Relaxed structures: Bi4S3Te3

In a sheet of Bi4S3Te3, one S atom in 6 (3-fold site) was replaced by As or I. All runs used one cell of 20 atoms, in which the atoms and the in-plane lattice relaxed.

A sheet of Bi4S3Te3, relaxed in PBE (VASP):
20
Lattice="-4.2299 7.2607 0 -4.2299 -7.2607 0 0 0 20.8286" pbc="T T F"
Te -4.23 -4.861 6.49
Te -4.23 2.4 6.49
S -6.345 -1.306 7.148
S -2.115 -1.306 7.148
Bi -6.345 1.155 8.3
Bi -2.115 1.155 8.3
Bi -4.23 -2.513 8.53
Bi -4.23 4.747 8.53
S -2.115 -3.63 10.414
Te -4.23 0 10.414
Te 0 0 10.414
S -2.115 3.63 10.414
Bi -4.23 -4.747 12.299
Bi -4.23 2.513 12.299
Bi -6.345 -1.155 12.529
Bi -2.115 -1.155 12.529
S -6.345 1.306 13.68
S -2.115 1.306 13.68
Te -4.23 -2.4 14.339
Te -4.23 4.861 14.339

As substituting for S (3-fold site) in a sheet of Bi4S3Te3, 1 in 6, spin-polarized, relaxed in PBE (VASP):
20
Lattice="-4.206 7.2989 0 -4.206 -7.2989 0 0 0 20.8286" pbc="T T F"
Te -4.173 -4.881 6.492
Te -4.239 2.418 6.492
As -2.103 -1.478 6.813
S -6.309 -1.304 7.168
Bi -2.103 0.989 8.096
Bi -6.309 1.134 8.362
Bi -4.162 -2.536 8.496
Bi -4.25 4.763 8.496
Te -4.155 0.038 10.389
Te -0.051 0.038 10.389
S -6.309 3.623 10.416
S -6.309 -3.534 10.723
Bi -4.217 -4.74 12.323
Bi -4.196 2.559 12.323
Bi -6.309 -1.156 12.505
Bi -2.103 -1.113 12.623
S -6.309 1.324 13.698
S -2.103 1.311 13.751
Te -4.216 -2.376 14.366
Te -4.196 4.923 14.366

I substituting for S (3-fold site) in a sheet of Bi4S3Te3, 1 in 6, relaxed in PBE (VASP):
20
Lattice="-4.3453 7.3686 0 -4.3453 -7.3686 0 0 0 20.8286" pbc="T T F"
Te -4.35 -4.946 6.602
Te -4.341 2.423 6.602
I -2.173 -1.348 6.671
S -6.518 -1.36 7.277
Bi -6.518 1.239 8.449
Bi -2.173 1.334 8.42
Bi -4.497 -2.621 8.599
Bi -4.194 4.748 8.599
S -2.173 3.583 10.191
Te -4.338 -0.023 10.43
S -6.518 3.588 10.391
Te -4.353 7.346 10.43
Bi -4.283 -4.824 12.316
Bi -4.407 2.544 12.316
Bi -2.173 -1.103 12.543
Bi -6.518 -1.12 12.605
S -2.173 1.38 13.59
S -6.518 1.379 13.672
Te -4.334 -2.426 14.291
Te -4.356 4.943 14.291
